Relaxed structures from a DFT study of Be on Zr's site in ZrO2 (Pca21)

They can include metastable forms and reference structures, such as a clean host or a free molecule. Learned potentials proposed many of the starting structures, and made any amorphous part.

A periodic cell (BeO128Zr63, charge -1, atomic moments summing to 0.9 μB), relaxed in r2SCAN:
192
Lattice="0 10.1442 10.1948 0 10.1442 -10.1948 -10.5722 10.1442 0" pbc="T T T"
O -1.24 10.485 -8.994
O -3.837 15.009 -8.91
O -6.494 15.39 -8.924
O -9.096 19.992 -8.849
O -1.835 12.934 -8.454
O -7.19 18.062 -8.356
Zr -0.14 9.034 -7.742
Zr -2.835 11.283 -7.668
Zr -5.449 14.035 -7.654
Zr -8.103 16.41 -7.641
O -1.421 10.333 -6.399
O -4.08 15.033 -6.367
O -6.72 15.399 -6.365
O -9.377 20.116 -6.362
O -8.664 22.504 -5.851
O -0.698 7.953 -5.827
O -3.354 12.34 -5.847
O -5.992 13.021 -5.846
O -0.724 13.038 -5.814
O -8.632 17.395 -5.797
O -3.363 17.41 -5.833
O -5.996 18.113 -5.814
Zr -2.452 8.948 -5.124
Zr -5.122 11.335 -5.112
Zr -7.776 14.023 -5.09
Zr -2.494 14.029 -5.092
Zr -10.427 16.398 -5.081
Zr -5.131 16.408 -5.109
Zr -7.781 19.114 -5.122
Zr -10.415 21.481 -5.116
O -1.192 5.217 -3.784
O -3.849 9.954 -3.836
O -6.494 10.303 -3.844
O -1.218 10.327 -3.838
O -9.135 15.007 -3.781
O -3.869 15.03 -3.819
O -6.506 15.406 -3.82
O -1.217 15.38 -3.807
O -9.154 20.102 -3.828
O -3.872 20.077 -3.833
O -6.516 20.474 -3.838
O -9.14 25.181 -3.794
O -1.924 7.935 -3.292
O -4.566 12.334 -3.29
O -7.176 12.988 -3.328
O -1.937 13.014 -3.277
O -9.867 17.401 -3.26
O -4.589 17.401 -3.273
O -1.913 18.047 -3.344
O -7.239 18.096 -3.276
O -9.872 22.479 -3.28
O -7.233 23.166 -3.281
Zr -2.783 6.232 -2.555
Zr -5.427 8.938 -2.566
Zr -0.164 8.961 -2.57
Zr -8.074 11.24 -2.593
Zr -2.804 11.317 -2.569
Zr -5.466 14.032 -2.582
Zr -8.103 16.398 -2.554
Zr -2.801 16.411 -2.56
Zr -5.467 19.101 -2.566
Zr -8.102 21.473 -2.562
Zr -0.15 3.781 -2.45
Zr -0.164 14.031 -2.542
O -1.574 20.309 -1.408
O -4.032 9.929 -1.285
O -6.621 10.341 -1.301
O -1.423 10.328 -1.287
O -4.092 15.009 -1.262
O -6.708 15.413 -1.27
O -1.442 15.398 -1.264
O -9.368 20.095 -1.284
O -4.146 20.115 -1.277
O -6.745 20.471 -1.284
O -9.366 25.155 -1.255
O -1.421 5.225 -1.247
O -9.356 15.012 -1.217
O -5.984 7.94 -0.75
O -8.338 12.368 -0.795
O -3.337 7.245 -0.732
O -0.711 7.942 -0.741
O -3.391 12.344 -0.743
O -6.064 13.004 -0.725
O -0.734 13.016 -0.728
O -8.647 17.395 -0.717
O -3.356 17.418 -0.749
O -6.01 18.098 -0.726
O -0.693 18.084 -0.699
O -8.651 22.478 -0.733
O -3.366 22.472 -0.743
O -6.013 23.162 -0.749
O -8.604 27.49 -0.666
O -0.675 2.796 -0.568
Zr -2.47 3.867 -0.019
Zr -5.127 6.255 -0.009
Zr -7.802 9.002 -0.031
Zr -2.479 8.95 -0.02
Zr -5.11 11.279 -0.02
Zr -2.493 14.038 0
Zr -10.423 16.404 0.017
Zr -5.106 16.414 -0.017
Zr -7.78 19.104 -0.019
Zr -2.471 19.135 -0.026
Zr -10.416 21.474 -0.016
Zr -5.145 21.479 -0.018
Zr -7.773 24.182 -0.008
Zr -10.401 26.547 0.016
Zr -7.766 14.133 0.062
Be -0.585 1.834 0.796
O -1.212 5.251 1.309
O -3.871 9.953 1.26
O -6.51 10.333 1.254
O -1.232 10.334 1.256
O -3.852 15.047 1.28
O -9.143 15.067 1.335
O -6.487 15.428 1.286
O -1.224 15.408 1.292
O -9.155 20.107 1.252
O -3.887 20.089 1.266
O -6.515 20.477 1.262
O -9.144 25.154 1.3
O -4.567 7.259 1.814
O -1.933 7.946 1.799
O -4.588 12.341 1.808
O -9.929 12.355 1.816
O -1.942 13.025 1.821
O -7.237 13.054 1.845
O -9.863 17.426 1.82
O -4.567 17.414 1.813
O -7.229 18.113 1.825
O -1.925 18.157 1.826
O -9.874 22.478 1.816
O -4.554 22.491 1.804
O -7.209 23.158 1.803
O -9.882 27.53 1.857
Zr -2.81 6.255 2.544
Zr -5.473 8.954 2.534
Zr -0.172 8.974 2.522
Zr -8.158 11.319 2.475
Zr -2.817 11.33 2.536
Zr -2.791 16.426 2.544
Zr -5.451 19.108 2.525
Zr -8.096 21.474 2.526
Zr -0.132 3.937 2.604
Zr -5.448 14.028 2.557
Zr -0.164 14.035 2.554
Zr -8.088 16.438 2.586
O -1.449 5.259 3.847
O -4.079 9.964 3.809
O -6.74 10.337 3.794
O -1.428 10.33 3.797
O -4.068 15.034 3.826
O -6.722 15.402 3.834
O -1.439 15.403 3.843
O -9.354 20.102 3.783
O -4.068 20.097 3.814
O -6.705 20.479 3.808
O -9.37 15.068 3.873
O -9.377 25.17 3.853
O -0.709 7.952 4.333
O -5.994 18.08 4.342
O -8.639 22.481 4.346
O -3.352 12.334 4.367
O -5.993 13.034 4.38
O -0.714 13.018 4.371
O -8.647 17.419 4.388
O -3.351 17.409 4.363
Zr -2.471 8.957 5.087
Zr -5.137 11.322 5.076
Zr -7.776 14.03 5.102
Zr -2.465 14.023 5.112
Zr -5.119 16.39 5.092
Zr -7.754 19.108 5.069
Zr -10.408 21.456 5.066
Zr -10.43 16.441 5.154
O -1.211 10.335 6.33
O -9.152 20.103 6.29
O -3.844 15.02 6.374
O -6.489 15.396 6.376
O -4.596 12.33 6.893
O -4.555 17.387 6.911
O -7.204 18.087 6.896
O -9.83 22.455 6.922
O -1.923 13.011 6.961
O -9.865 17.415 6.959
Zr -2.815 11.296 7.635
Zr -5.445 14.024 7.633
Zr -0.141 9.032 7.712
Zr -8.092 16.415 7.665
O -9.163 19.962 8.802
O -4.071 15.024 8.916
O -6.71 15.389 8.921

A periodic cell (BeO128Zr63, charge +1, atomic moments summing to 0.9 μB), relaxed in r2SCAN:
192
Lattice="0 10.1442 10.1948 0 10.1442 -10.1948 -10.5722 10.1442 0" pbc="T T T"
O -1.155 10.386 -8.923
O -3.919 15.072 -8.875
O -6.521 15.406 -8.907
O -9.202 20.184 -8.937
O -1.9 13.036 -8.415
O -7.248 18.12 -8.349
Zr -2.773 11.322 -7.668
Zr -8.089 16.402 -7.65
Zr -0.162 8.937 -7.648
Zr -5.471 14.034 -7.629
O -1.421 10.329 -6.368
O -4.087 15.034 -6.35
O -6.724 15.392 -6.355
O -9.337 20.083 -6.367
O -0.709 7.959 -5.813
O -3.357 12.335 -5.845
O -5.997 13.016 -5.818
O -0.725 13.034 -5.786
O -8.637 17.397 -5.806
O -3.366 17.411 -5.811
O -6.001 18.096 -5.816
O -8.618 22.466 -5.772
Zr -2.482 8.957 -5.103
Zr -5.107 11.321 -5.114
Zr -7.76 14.003 -5.098
Zr -2.504 14.026 -5.08
Zr -10.405 16.413 -5.127
Zr -5.137 16.4 -5.082
Zr -7.769 19.105 -5.104
Zr -10.406 21.466 -5.11
O -1.202 5.281 -3.812
O -3.869 9.949 -3.827
O -6.515 10.318 -3.838
O -1.222 10.319 -3.823
O -9.152 15.02 -3.831
O -3.872 15.024 -3.801
O -6.514 15.383 -3.808
O -1.22 15.376 -3.807
O -9.156 20.084 -3.82
O -3.858 20.081 -3.823
O -6.503 20.468 -3.819
O -9.139 25.174 -3.797
O -1.945 7.93 -3.274
O -4.584 12.322 -3.278
O -1.952 13.011 -3.26
O -9.861 17.381 -3.266
O -4.59 17.397 -3.255
O -7.224 18.091 -3.266
O -1.915 18.056 -3.326
O -9.875 22.459 -3.263
O -7.217 23.163 -3.259
O -7.234 13.004 -3.25
Zr -0.094 3.918 -2.683
Zr -0.172 8.943 -2.566
Zr -5.442 8.951 -2.562
Zr -8.089 11.205 -2.628
Zr -8.084 16.413 -2.558
Zr -2.796 16.403 -2.553
Zr -8.098 21.459 -2.556
Zr -2.791 6.234 -2.511
Zr -2.805 11.314 -2.548
Zr -5.465 14.012 -2.548
Zr -0.166 14.014 -2.543
Zr -5.443 19.112 -2.545
O -1.52 20.354 -1.375
O -4.055 9.927 -1.271
O -1.426 10.292 -1.274
O -6.665 10.383 -1.282
O -9.34 14.931 -1.257
O -4.077 15.01 -1.252
O -6.685 15.44 -1.266
O -1.434 15.389 -1.261
O -9.369 20.064 -1.271
O -4.105 20.134 -1.268
O -6.733 20.467 -1.27
O -9.363 25.145 -1.262
O -1.387 4.931 -1.234
O -0.751 7.843 -0.775
O -3.337 7.211 -0.694
O -6.009 7.981 -0.743
O -3.393 12.334 -0.731
O -6.112 13.004 -0.713
O -0.733 13.001 -0.723
O -8.64 17.353 -0.711
O -3.343 17.428 -0.737
O -5.996 18.105 -0.712
O -0.688 18.078 -0.707
O -8.636 22.461 -0.721
O -3.222 22.489 -0.724
O -5.967 23.165 -0.721
O -8.604 27.493 -0.66
O -8.769 12.28 -0.6
O -10.125 12.224 -0.396
Zr -5.18 6.29 0
Zr -2.492 8.949 -0.005
Zr -7.81 9.008 -0.029
Zr -5.127 11.312 -0.01
Zr -2.488 14.029 0.004
Zr -7.7 14.155 0.042
Zr -10.413 16.354 0.008
Zr -5.083 16.425 -0.012
Zr -7.769 19.086 -0.009
Zr -2.438 19.135 -0.015
Zr -10.409 21.46 -0.012
Zr -5.116 21.471 -0.001
Zr -7.775 24.168 -0.004
Zr -10.403 26.527 0
Zr -2.645 3.929 0.116
Be -10.374 11.164 0.964
O -1.261 5.283 1.292
O -3.875 9.961 1.265
O -6.527 10.339 1.275
O -1.221 10.315 1.256
O -9.174 14.999 1.309
O -3.863 15.031 1.295
O -6.515 15.42 1.275
O -1.22 15.397 1.289
O -9.141 20.094 1.259
O -3.83 20.119 1.276
O -6.483 20.469 1.264
O -9.146 25.15 1.289
O -4.596 7.285 1.823
O -1.95 7.97 1.827
O -4.595 12.336 1.826
O -7.249 13.048 1.825
O -1.938 13.018 1.834
O -9.874 17.393 1.795
O -4.567 17.407 1.82
O -7.23 18.103 1.846
O -1.927 18.117 1.844
O -9.869 22.463 1.827
O -4.526 22.53 1.781
O -7.209 23.158 1.823
O -9.868 27.532 1.846
O -9.929 12.275 2.042
Zr -5.468 8.967 2.548
Zr -0.161 8.958 2.527
Zr -2.813 11.321 2.538
Zr -0.158 14.026 2.55
Zr -5.431 19.103 2.535
Zr -8.09 21.459 2.528
Zr -0.188 3.922 2.605
Zr -2.821 6.298 2.582
Zr -8.065 11.333 2.574
Zr -5.443 14.029 2.568
Zr -8.108 16.412 2.574
Zr -2.796 16.405 2.552
O -1.45 5.253 3.845
O -4.067 9.963 3.82
O -6.703 10.336 3.836
O -1.413 10.336 3.801
O -4.068 15.024 3.848
O -6.715 15.404 3.831
O -1.43 15.399 3.838
O -9.347 20.092 3.784
O -4.054 20.101 3.814
O -6.695 20.473 3.81
O -9.356 25.168 3.83
O -9.371 15.042 3.862
O -0.709 7.942 4.337
O -3.337 12.331 4.378
O -5.99 13.022 4.373
O -0.691 13.045 4.407
O -8.649 17.406 4.368
O -3.349 17.403 4.376
O -5.976 18.091 4.366
O -8.632 22.464 4.361
Zr -2.463 8.96 5.093
Zr -5.115 11.323 5.103
Zr -7.766 14.04 5.117
Zr -2.478 14.021 5.107
Zr -10.427 16.419 5.147
Zr -5.114 16.397 5.111
Zr -7.752 19.089 5.056
Zr -10.412 21.452 5.058
O -1.206 10.331 6.337
O -9.152 20.101 6.282
O -3.829 15.024 6.407
O -6.487 15.393 6.381
O -4.559 12.338 6.915
O -9.86 17.408 6.948
O -7.199 18.087 6.893
O -9.832 22.455 6.942
O -1.859 13.013 6.954
O -4.545 17.384 6.953
Zr -2.778 11.301 7.627
Zr -5.445 14.022 7.645
Zr -0.151 9.007 7.699
Zr -8.097 16.416 7.665
O -9.158 19.935 8.78
O -6.722 15.388 8.93
O -4.109 15.043 8.957

A periodic cell (BeO128Zr63, charge +3, atomic moments summing to 0.8 μB), relaxed in r2SCAN:
192
Lattice="0 10.1442 10.1948 0 10.1442 -10.1948 -10.5722 10.1442 0" pbc="T T T"
O -1.029 10.282 -9.098
O -3.899 15.057 -8.869
O -6.508 15.387 -8.913
O -9.047 20.12 -8.85
O -1.708 12.964 -8.441
O -7.194 18.076 -8.366
Zr -0.085 9.005 -7.706
Zr -2.761 11.333 -7.698
Zr -8.087 16.39 -7.655
Zr -5.461 14.036 -7.623
O -1.392 10.358 -6.444
O -6.718 15.39 -6.36
O -4.079 15.042 -6.342
O -9.288 20.082 -6.331
O -8.742 22.578 -6.046
O -3.361 12.34 -5.898
O -0.699 7.991 -5.833
O -6.004 13.012 -5.822
O -8.632 17.388 -5.816
O -3.376 17.43 -5.823
O -6 18.085 -5.807
O -0.769 13.104 -5.674
Zr -2.475 8.96 -5.136
Zr -5.11 11.311 -5.12
Zr -7.772 14.016 -5.107
Zr -10.416 16.441 -5.143
Zr -5.139 16.395 -5.071
Zr -7.777 19.084 -5.083
Zr -10.469 21.446 -5.133
Zr -2.537 14.015 -5.045
O -1.237 10.334 -3.861
O -1.216 5.304 -3.819
O -3.876 9.946 -3.838
O -6.531 10.343 -3.819
O -9.164 15.031 -3.841
O -3.887 15.036 -3.783
O -6.53 15.374 -3.808
O -1.23 15.398 -3.798
O -9.169 20.115 -3.822
O -3.864 20.102 -3.824
O -6.509 20.472 -3.818
O -9.129 25.198 -3.786
O -9.839 22.498 -3.356
O -1.946 7.943 -3.297
O -4.588 12.338 -3.308
O -9.857 17.399 -3.274
O -4.591 17.405 -3.251
O -1.938 18.085 -3.3
O -7.209 23.151 -3.344
O -7.276 12.997 -3.243
O -1.975 13.018 -3.222
O -7.231 18.095 -3.248
Zr -0.11 3.954 -2.696
Zr -5.465 8.945 -2.563
Zr -0.178 8.948 -2.572
Zr -8.112 11.243 -2.591
Zr -0.172 14.008 -2.556
Zr -8.093 16.41 -2.555
Zr -8.096 21.465 -2.559
Zr -2.793 6.249 -2.513
Zr -2.831 11.31 -2.546
Zr -5.477 14.012 -2.547
Zr -2.807 16.397 -2.539
Zr -5.445 19.114 -2.546
O -4.106 9.945 -1.271
O -6.785 10.333 -1.259
O -1.442 10.285 -1.288
O -9.341 14.946 -1.263
O -6.681 15.45 -1.261
O -1.444 15.378 -1.258
O -9.37 20.068 -1.269
O -4.062 20.124 -1.278
O -6.72 20.472 -1.272
O -9.374 25.157 -1.263
O -1.388 4.925 -1.226
O -4.091 14.995 -1.249
O -0.753 7.833 -0.791
O -6.016 7.944 -0.758
O -6.162 12.973 -0.763
O -0.729 18.057 -0.76
O -8.643 22.474 -0.755
O -5.971 23.147 -0.753
O -3.339 7.22 -0.702
O -3.41 12.333 -0.733
O -0.731 12.989 -0.74
O -8.639 17.349 -0.688
O -3.355 17.394 -0.72
O -5.989 18.114 -0.705
O -3.208 22.493 -0.74
O -8.645 27.536 -0.72
O -8.909 12.365 -0.534
Be -0.166 0.468 -0.287
O -10.227 12.295 -0.296
Zr -5.174 6.27 -0.012
Zr -7.818 8.953 0.012
Zr -2.49 8.951 -0.003
Zr -5.133 11.329 -0.012
Zr -2.493 14.024 -0.002
Zr -10.418 16.359 0.008
Zr -5.095 16.417 -0.007
Zr -7.76 19.093 -0.01
Zr -2.459 19.09 0.001
Zr -10.406 21.463 -0.007
Zr -5.103 21.466 -0.014
Zr -7.777 24.159 0
Zr -10.426 26.523 -0.008
Zr -2.627 3.914 0.131
Zr -7.703 14.181 0.052
O -1.297 5.314 1.301
O -3.838 9.965 1.269
O -6.429 10.262 1.266
O -1.2 10.318 1.258
O -9.214 14.956 1.334
O -3.87 15.028 1.295
O -6.534 15.408 1.296
O -1.221 15.397 1.286
O -9.126 20.094 1.28
O -3.808 20.134 1.27
O -6.459 20.476 1.268
O -9.145 25.157 1.279
O -7.239 12.967 1.731
O -4.451 22.575 1.729
O -4.57 7.268 1.797
O -1.938 7.987 1.835
O -4.593 12.339 1.811
O -1.929 13.017 1.822
O -9.883 17.384 1.811
O -4.564 17.416 1.818
O -7.226 18.107 1.848
O -1.917 18.12 1.83
O -9.849 22.476 1.817
O -7.182 23.141 1.812
O -9.841 27.56 1.8
Zr -0.153 8.972 2.545
Zr -7.905 11.183 2.495
Zr -2.799 11.328 2.535
Zr -0.156 14.028 2.545
Zr -2.788 16.409 2.534
Zr -5.427 19.105 2.54
Zr -8.085 21.465 2.542
Zr -2.833 6.321 2.571
Zr -5.406 8.921 2.569
Zr -5.447 14.02 2.565
Zr -8.124 16.437 2.572
Zr -0.26 4.041 2.682
O -9.618 12.375 2.957
O -4.053 9.972 3.827
O -6.67 10.307 3.849
O -1.409 10.351 3.81
O -4.079 15.02 3.844
O -6.701 15.44 3.834
O -1.434 15.405 3.832
O -9.347 20.104 3.828
O -4.034 20.104 3.797
O -6.691 20.478 3.817
O -9.361 25.172 3.822
O -1.444 5.287 3.854
O -9.353 15.068 3.894
O -6.085 12.99 4.333
O -0.71 7.962 4.366
O -3.374 12.356 4.362
O -0.702 13.043 4.402
O -8.642 17.426 4.37
O -3.345 17.404 4.368
O -5.974 18.116 4.383
O -8.644 22.468 4.377
Zr -2.478 8.974 5.087
Zr -5.113 11.328 5.109
Zr -2.488 14.035 5.098
Zr -7.722 14.172 5.136
Zr -5.09 16.424 5.101
Zr -7.751 19.109 5.073
Zr -10.42 21.475 5.083
Zr -10.424 16.44 5.163
O -1.22 10.33 6.352
O -3.836 15.032 6.405
O -6.492 15.407 6.372
O -9.155 20.081 6.372
O -4.545 12.347 6.911
O -1.866 13.022 6.937
O -9.855 17.409 6.936
O -4.553 17.389 6.949
O -7.217 18.093 6.9
O -9.864 22.463 6.982
Zr -0.171 8.959 7.629
Zr -2.779 11.322 7.619
Zr -5.437 14.021 7.648
Zr -8.091 16.416 7.679
O -1.423 10.308 8.883
O -6.729 15.374 8.924
O -4.099 15.031 8.959
O -9.457 20.098 8.992

A periodic cell (BeO128Zr63, charge +2), relaxed in r2SCAN:
192
Lattice="0 10.1442 10.1948 0 10.1442 -10.1948 -10.5722 10.1442 0" pbc="T T T"
O -0.995 10.206 -9.084
O -3.897 15.071 -8.868
O -6.505 15.389 -8.904
O -9.095 20.073 -8.881
O -1.817 13.001 -8.469
O -7.198 18.083 -8.368
Zr -2.75 11.355 -7.667
Zr -8.084 16.383 -7.654
Zr -0.13 8.929 -7.647
Zr -5.458 14.033 -7.618
O -1.407 10.331 -6.43
O -9.328 20.122 -6.367
O -4.079 15.04 -6.344
O -6.715 15.4 -6.35
O -8.703 22.55 -5.978
O -3.364 12.345 -5.88
O -0.741 13.002 -5.903
O -0.707 7.972 -5.798
O -6 13.018 -5.81
O -8.642 17.417 -5.834
O -3.368 17.422 -5.815
O -5.995 18.099 -5.809
Zr -2.485 8.964 -5.119
Zr -5.12 11.315 -5.101
Zr -7.758 14.016 -5.096
Zr -2.503 14.024 -5.089
Zr -10.4 16.426 -5.134
Zr -5.132 16.401 -5.073
Zr -7.763 19.101 -5.094
Zr -10.408 21.471 -5.123
O -1.224 10.325 -3.851
O -1.218 5.314 -3.819
O -3.872 9.951 -3.825
O -6.524 10.35 -3.801
O -9.154 15.035 -3.835
O -3.863 15.021 -3.803
O -6.513 15.373 -3.802
O -1.214 15.367 -3.817
O -9.15 20.098 -3.824
O -3.854 20.083 -3.815
O -6.5 20.466 -3.813
O -9.138 25.173 -3.809
O -1.954 7.949 -3.272
O -4.577 12.335 -3.288
O -1.929 12.99 -3.305
O -9.856 17.39 -3.268
O -4.585 17.394 -3.251
O -7.222 18.087 -3.27
O -1.909 18.052 -3.333
O -9.846 22.485 -3.333
O -7.22 23.149 -3.299
O -7.265 13.001 -3.227
Zr -0.11 3.97 -2.692
Zr -0.176 8.949 -2.575
Zr -5.453 8.96 -2.559
Zr -2.806 11.315 -2.553
Zr -0.16 14.011 -2.553
Zr -8.089 21.457 -2.55
Zr -2.801 6.253 -2.512
Zr -8.126 11.283 -2.52
Zr -5.46 14.013 -2.541
Zr -8.079 16.414 -2.549
Zr -2.795 16.395 -2.55
Zr -5.439 19.109 -2.538
O -1.553 20.328 -1.385
O -4.081 9.943 -1.267
O -6.744 10.323 -1.256
O -1.432 10.292 -1.282
O -4.077 14.997 -1.252
O -6.676 15.443 -1.257
O -1.434 15.367 -1.27
O -9.374 20.068 -1.263
O -4.117 20.133 -1.258
O -6.738 20.466 -1.261
O -9.357 25.15 -1.271
O -1.386 4.93 -1.229
O -9.345 14.939 -1.249
O -0.746 7.85 -0.784
O -3.326 7.209 -0.688
O -5.979 7.958 -0.733
O -3.389 12.335 -0.74
O -6.119 12.982 -0.738
O -0.729 12.986 -0.745
O -8.631 17.363 -0.708
O -3.345 17.403 -0.742
O -0.71 18.035 -0.737
O -5.998 18.104 -0.71
O -8.642 22.47 -0.738
O -3.224 22.491 -0.737
O -5.973 23.155 -0.739
O -8.62 27.525 -0.71
O -8.661 12.321 -0.428
Zr -5.163 6.267 0.003
Zr -7.754 8.923 0.006
Zr -2.485 8.951 -0.004
Zr -5.121 11.321 0.001
Zr -2.484 14.024 0.007
Zr -10.396 16.383 0.01
Zr -5.08 16.425 -0.009
Zr -7.76 19.094 0.006
Zr -2.453 19.108 0
Zr -10.404 21.463 -0.003
Zr -5.11 21.474 0.004
Zr -7.767 24.16 -0.003
Zr -10.409 26.512 -0.007
Zr -2.642 3.919 0.111
Zr -7.683 14.178 0.074
Be -10.21 10.436 0.234
O -9.984 12.181 0.237
O -1.254 5.302 1.3
O -3.849 9.96 1.272
O -6.473 10.319 1.293
O -1.206 10.318 1.259
O -9.157 15.04 1.321
O -3.854 15.033 1.298
O -6.492 15.436 1.302
O -1.209 15.388 1.282
O -9.122 20.106 1.291
O -3.782 20.151 1.29
O -6.456 20.473 1.284
O -9.135 25.142 1.282
O -9.778 12.401 1.654
O -4.575 7.279 1.822
O -1.933 7.981 1.829
O -4.565 12.342 1.81
O -7.185 13.043 1.845
O -1.918 13.015 1.832
O -9.863 17.419 1.801
O -4.556 17.428 1.814
O -9.853 22.469 1.835
O -4.492 22.561 1.761
O -7.193 23.146 1.827
O -9.849 27.518 1.823
O -7.217 18.116 1.853
O -1.92 18.092 1.86
Zr -0.148 8.977 2.547
Zr -7.998 11.293 2.543
Zr -2.797 11.325 2.54
Zr -0.201 4.007 2.594
Zr -2.82 6.32 2.581
Zr -5.427 8.954 2.565
Zr -5.429 14.028 2.577
Zr -0.149 14.027 2.552
Zr -8.094 16.445 2.597
Zr -2.792 16.402 2.557
Zr -5.421 19.105 2.558
Zr -8.081 21.468 2.558
O -1.443 5.258 3.836
O -4.055 9.97 3.829
O -6.697 10.333 3.84
O -1.402 10.354 3.814
O -6.721 15.403 3.845
O -1.42 15.4 3.837
O -4.051 20.112 3.821
O -6.696 20.478 3.837
O -9.342 25.171 3.828
O -4.069 15.032 3.86
O -9.386 15.084 3.86
O -9.346 20.102 3.855
O -0.714 7.95 4.339
O -3.342 12.344 4.372
O -6.005 13.011 4.382
O -0.682 13.051 4.424
O -8.641 17.434 4.391
O -3.357 17.41 4.381
O -5.988 18.104 4.389
O -8.634 22.469 4.397
Zr -2.463 8.972 5.09
Zr -5.109 11.329 5.115
Zr -7.778 14.034 5.092
Zr -2.485 14.03 5.11
Zr -5.117 16.404 5.119
Zr -7.756 19.119 5.109
Zr -10.413 21.475 5.105
Zr -10.423 16.441 5.155
O -1.208 10.326 6.34
O -3.839 15.029 6.411
O -6.498 15.397 6.384
O -9.143 20.105 6.426
O -4.56 12.341 6.914
O -1.865 13.028 6.947
O -9.852 17.41 6.945
O -7.205 18.094 6.923
O -4.555 17.391 6.958
O -9.87 22.473 7.025
Zr -2.78 11.311 7.63
Zr -5.451 14.025 7.637
Zr -8.091 16.394 7.647
Zr -0.185 8.982 7.685
O -6.725 15.388 8.934
O -4.108 15.037 8.957
O -9.432 20.095 9.051

A periodic cell (BeO64Zr31, charge +2), relaxed in r2SCAN:
96
Lattice="10.5722 0 0 5.2861 -10.1442 0 5.2861 0 -10.1948" pbc="T T T"
Zr 8.038 -1.144 -10.171
Zr 18.551 -6.23 -10.09
Zr 13.447 -6.092 -10.096
O 11.664 -7.699 -9.842
O 20.055 -9.964 -9.117
O 14.708 -9.954 -8.942
O 11.992 -5.196 -8.852
O 17.264 -5.212 -8.888
O 14.634 -4.86 -8.908
O 9.328 -4.82 -8.906
O 12.043 -0.135 -8.939
O 6.83 -0.208 -8.823
O 16.625 -7.873 -8.462
O 11.355 -7.838 -8.399
O 13.952 -7.274 -8.421
O 8.689 -7.219 -8.385
O 6.012 -2.843 -8.403
O 11.309 -2.838 -8.436
O 8.672 -2.17 -8.368
O 13.933 -2.149 -8.381
Zr 18.399 -8.936 -7.708
Zr 10.449 -1.184 -7.661
Zr 5.179 -1.09 -7.748
Zr 13.134 -9.005 -7.643
Zr 15.702 -6.259 -7.607
Zr 10.362 -6.094 -7.588
Zr 7.755 -3.812 -7.627
Zr 13.06 -3.815 -7.603
O 9.193 -9.924 -6.458
O 14.472 -9.957 -6.38
O 6.484 -5.24 -6.352
O 14.406 -4.896 -6.355
O 6.524 -0.155 -6.36
O 11.832 -0.168 -6.401
O 11.764 -5.209 -6.31
O 9.124 -4.856 -6.342
O 7.218 -7.945 -5.881
O 12.487 -7.917 -5.886
O 9.856 -7.256 -5.867
O 4.579 -2.183 -5.885
O 15.143 -7.279 -5.829
O 7.214 -2.865 -5.809
O 12.483 -2.852 -5.831
O 9.876 -2.186 -5.837
Zr 13.426 -1.187 -5.183
Zr 16.037 -8.973 -5.126
Zr 10.75 -8.944 -5.126
Zr 8.08 -6.277 -5.104
Zr 13.363 -6.251 -5.079
Zr 5.431 -3.852 -5.114
Zr 8.105 -1.177 -5.103
Zr 10.728 -3.849 -5.031
O 9.337 -9.968 -3.864
O 12.005 -0.243 -3.854
O 14.656 -9.964 -3.848
O 6.71 -5.269 -3.812
O 12.027 -5.262 -3.772
O 9.358 -4.932 -3.804
O 14.665 -4.889 -3.809
O 6.701 -0.199 -3.829
O 6.056 -7.969 -3.284
O 11.291 -7.935 -3.307
O 8.62 -7.317 -3.284
O 6.007 -2.897 -3.267
O 3.363 -2.226 -3.335
O 8.676 -2.22 -3.308
O 13.997 -7.295 -3.247
O 11.304 -2.902 -3.223
Zr 7.778 -9.079 -2.665
Zr 13.038 -8.974 -2.59
Zr 5.192 -6.25 -2.638
Zr 7.786 -3.878 -2.567
Zr 5.107 -1.22 -2.562
Zr 10.389 -6.269 -2.542
Zr 13.083 -3.904 -2.522
Zr 10.432 -1.162 -2.548
O 9.07 -9.971 -1.29
O 14.364 -9.994 -1.341
O 9.172 -4.844 -1.256
O 6.448 -0.178 -1.278
O 6.544 -5.394 -1.237
O 11.755 -5.269 -1.229
O 3.895 -5.143 -1.239
O 1.11 -0.01 -1.216
O 12.555 -7.922 -0.757
O 9.657 -7.339 -0.776
O 4.54 -2.261 -0.786
O 1.949 -2.874 -0.737
O 7.223 -2.928 -0.745
O 9.87 -2.164 -0.742
O 5.168 -7.828 -0.458
Be 15.56 -9.491 -0.334
Zr 10.742 -8.95 -0.018
Zr 5.455 -3.892 -0.017
Zr 10.744 -3.831 -0.019
Zr 8.074 -1.194 -0.007
